Relaxed structures: WMoTe4

In WMoTe4, every W atom was replaced by Nb, Hf or Re. Each began in the structure of WMoTe4, and the atoms and the lattice relaxed within its symmetry.

WMoTe4 (Pm), relaxed in rVV10 (VASP):
{"group": "Pm", "cell": {"a": 6.402, "b": 3.565, "c": 14.242, "beta": 90.06}, "sites": [["Mo", "1a", 0.4018, 0, 0.4999], ["Mo", "1b", 0.044, 0.5, 0.5152], ["Te", "1a", 0.1461, 0, 0.6548], ["Te", "1a", 0.3519, 0, 0.1113], ["Te", "1a", 0.6966, 0, 0.8585], ["Te", "1a", 0.7963, 0, 0.4039], ["Te", "1b", 0.2024, 0.5, 0.9038], ["Te", "1b", 0.3017, 0.5, 0.3604], ["Te", "1b", 0.6493, 0.5, 0.6111], ["Te", "1b", 0.8557, 0.5, 0.1567], ["W", "1a", 0.9536, 0, 0.0155], ["W", "1b", 0.6005, 0.5, 0.9997]]}

NbMoTe4 (P21/m), relaxed in rVV10 (VASP):
{"group": "P2_1/m", "cell": {"a": 6.639, "b": 3.585, "c": 13.693, "beta": 93.15}, "sites": [["Mo", "2e", 0.1799, 0.75, 0.0075], ["Nb", "2e", 0.3139, 0.25, 0.5044], ["Te", "2e", 0.0585, 0.75, 0.3901], ["Te", "2e", 0.0928, 0.25, 0.1512], ["Te", "2e", 0.4154, 0.25, 0.8969], ["Te", "2e", 0.4374, 0.75, 0.6556]]}

HfMoTe4 (Pm), held on the lattice of WMoTe4, relaxed in rVV10 (VASP):
{"group": "Pm", "cell": {"a": 6.403, "b": 3.564, "c": 14.245, "beta": 90.06}, "sites": [["Hf", "1a", 0.0789, 0, 0.0102], ["Hf", "1b", 0.5817, 0.5, 0.0076], ["Mo", "1a", 0.3506, 0, 0.4997], ["Mo", "1b", 0.9884, 0.5, 0.5131], ["Te", "1a", 0.0888, 0, 0.6512], ["Te", "1a", 0.414, 0, 0.1449], ["Te", "1a", 0.7421, 0, 0.4006], ["Te", "1a", 0.7497, 0, 0.8695], ["Te", "1b", 0.2496, 0.5, 0.8724], ["Te", "1b", 0.2506, 0.5, 0.3617], ["Te", "1b", 0.5972, 0.5, 0.6119], ["Te", "1b", 0.9083, 0.5, 0.1477]]}
